Relaxed structures: Sc5ZrAu4

Films of Sc5ZrAu4 with (110) faces were cut to different thicknesses. Each has the bulk's composition, and bare surfaces. Indices refer to the conventional cell of the ordered crystal (P4/mmm). The in-plane lattice was held at the bulk's, and all atoms relaxed.

The (110) surface of Sc5ZrAu4 (P4/mmm), 4.7 Å film, relaxed in r2SCAN:
20
Lattice="18.1961 0 0 0 4.7198 0 0 0 15.3383" pbc="T T F"
Sc 0 2.36 6.481
Sc 3.458 2.36 6.486
Sc 6.908 2.36 6.533
Sc 11.288 2.36 6.533
Sc 14.738 2.36 6.486
Au 1.734 0 6.694
Au 5.186 0 6.68
Au 13.01 0 6.68
Au 16.462 0 6.694
Zr 9.098 0 6.763
Au 1.734 2.36 8.644
Zr 9.098 2.36 8.576
Au 16.462 2.36 8.644
Au 5.186 2.36 8.658
Au 13.01 2.36 8.658
Sc 6.908 0 8.805
Sc 11.288 0 8.805
Sc 0 0 8.858
Sc 3.458 0 8.852
Sc 14.738 0 8.852

The (110) surface of Sc5ZrAu4 (P4/mmm), 4.7 Å film, relaxed in PBEsol:
20
Lattice="17.9626 0 0 0 4.6746 0 0 0 15.3383" pbc="T T F"
Sc 0 2.337 6.478
Sc 3.449 2.337 6.474
Sc 6.87 2.337 6.502
Sc 11.093 2.337 6.502
Sc 14.514 2.337 6.474
Au 1.731 0 6.719
Au 5.162 0 6.705
Au 12.801 0 6.705
Au 16.231 0 6.719
Zr 8.981 0 6.777
Au 1.731 2.337 8.619
Au 5.162 2.337 8.633
Zr 8.981 2.337 8.561
Au 12.801 2.337 8.633
Au 16.231 2.337 8.619
Sc 6.87 0 8.837
Sc 11.093 0 8.837
Sc 0 0 8.86
Sc 3.449 0 8.864
Sc 14.514 0 8.864

The (110) surface of Sc5ZrAu4 (P4/mmm), 7.0 Å film, relaxed in r2SCAN:
30
Lattice="18.1961 0 0 0 4.7198 0 0 0 17.6766" pbc="T T F"
Sc 3.408 2.36 6.395
Sc 14.788 2.36 6.395
Sc 0 2.36 6.489
Au 1.71 0 6.633
Au 5.136 0 6.589
Au 13.06 0 6.589
Au 16.486 0 6.633
Sc 6.811 2.36 6.621
Sc 11.385 2.36 6.621
Zr 9.098 0 6.942
Sc 0 0 8.838
Sc 3.415 0 8.838
Sc 6.81 0 8.838
Sc 11.386 0 8.838
Sc 14.781 0 8.838
Au 1.819 2.36 8.838
Au 4.989 2.36 8.838
Zr 9.098 2.36 8.838
Au 13.207 2.36 8.838
Au 16.377 2.36 8.838
Zr 9.098 0 10.735
Au 1.71 0 11.043
Au 16.486 0 11.043
Au 5.136 0 11.088
Au 13.06 0 11.088
Sc 6.811 2.36 11.055
Sc 11.385 2.36 11.055
Sc 0 2.36 11.187
Sc 3.408 2.36 11.281
Sc 14.788 2.36 11.281

The (110) surface of Sc5ZrAu4 (P4/mmm), 7.0 Å film, relaxed in PBEsol:
30
Lattice="17.9626 0 0 0 4.6746 0 0 0 17.6766" pbc="T T F"
Sc 3.393 2.337 6.407
Sc 14.57 2.337 6.407
Sc 0 2.337 6.49
Au 5.104 0 6.617
Au 12.859 0 6.617
Sc 6.777 2.337 6.618
Sc 11.185 2.337 6.618
Au 1.705 0 6.663
Au 16.258 0 6.663
Zr 8.981 0 6.868
Sc 0 0 8.838
Sc 3.407 0 8.838
Sc 6.811 0 8.838
Sc 11.151 0 8.838
Sc 14.556 0 8.838
Au 1.799 2.337 8.838
Au 4.992 2.337 8.838
Zr 8.981 2.337 8.838
Au 12.971 2.337 8.838
Au 16.164 2.337 8.838
Zr 8.981 0 10.809
Au 1.705 0 11.014
Au 16.258 0 11.014
Au 5.104 0 11.059
Au 12.859 0 11.059
Sc 6.777 2.337 11.059
Sc 11.185 2.337 11.059
Sc 0 2.337 11.186
Sc 3.393 2.337 11.27
Sc 14.57 2.337 11.27

The (110) surface of Sc5ZrAu4 (P4/mmm), 9.4 Å film, relaxed in r2SCAN:
40
Lattice="18.1961 0 0 0 4.7198 0 0 0 20.0149" pbc="T T F"
Sc 0 2.36 6.275
Sc 3.414 2.36 6.357
Sc 14.782 2.36 6.357
Au 1.697 0 6.574
Au 5.153 0 6.634
Au 13.043 0 6.634
Au 16.499 0 6.574
Sc 6.855 2.36 6.602
Sc 11.341 2.36 6.602
Zr 9.098 0 6.838
Au 1.663 2.36 8.587
Au 16.533 2.36 8.587
Sc 0 0 8.842
Sc 3.338 0 8.829
Sc 14.858 0 8.829
Au 5.038 2.36 8.76
Zr 9.098 2.36 8.781
Au 13.158 2.36 8.76
Sc 6.822 0 8.851
Sc 11.374 0 8.851
Zr 9.098 0 11.233
Sc 0 2.36 11.173
Sc 3.338 2.36 11.186
Sc 6.822 2.36 11.164
Sc 11.374 2.36 11.164
Sc 14.858 2.36 11.186
Au 5.038 0 11.255
Au 13.158 0 11.255
Au 1.663 0 11.428
Au 16.533 0 11.428
Zr 9.098 2.36 13.177
Sc 6.855 0 13.413
Sc 11.341 0 13.413
Au 1.697 2.36 13.441
Au 5.153 2.36 13.381
Au 13.043 2.36 13.381
Au 16.499 2.36 13.441
Sc 0 0 13.74
Sc 3.414 0 13.658
Sc 14.782 0 13.658

The (110) surface of Sc5ZrAu4 (P4/mmm), 9.4 Å film, relaxed in PBEsol:
40
Lattice="17.9626 0 0 0 4.6746 0 0 0 20.0149" pbc="T T F"
Sc 0 2.337 6.281
Sc 3.391 2.337 6.362
Sc 14.571 2.337 6.362
Au 1.682 0 6.607
Au 16.28 0 6.607
Sc 6.797 2.337 6.609
Sc 11.165 2.337 6.609
Au 5.106 0 6.671
Au 12.856 0 6.671
Zr 8.981 0 6.877
Au 1.649 2.337 8.58
Au 16.314 2.337 8.58
Au 4.995 2.337 8.748
Au 12.968 2.337 8.748
Sc 3.312 0 8.847
Sc 14.651 0 8.847
Zr 8.981 2.337 8.789
Sc 0 0 8.861
Sc 6.771 0 8.879
Sc 11.192 0 8.879
Sc 6.771 2.337 11.136
Sc 11.192 2.337 11.136
Zr 8.981 0 11.226
Sc 0 2.337 11.153
Sc 3.312 2.337 11.168
Sc 14.651 2.337 11.168
Au 4.995 0 11.267
Au 12.968 0 11.267
Au 1.649 0 11.435
Au 16.314 0 11.435
Zr 8.981 2.337 13.138
Au 5.106 2.337 13.344
Au 12.856 2.337 13.344
Sc 6.797 0 13.406
Sc 11.165 0 13.406
Au 1.682 2.337 13.408
Au 16.28 2.337 13.408
Sc 0 0 13.734
Sc 3.391 0 13.653
Sc 14.571 0 13.653
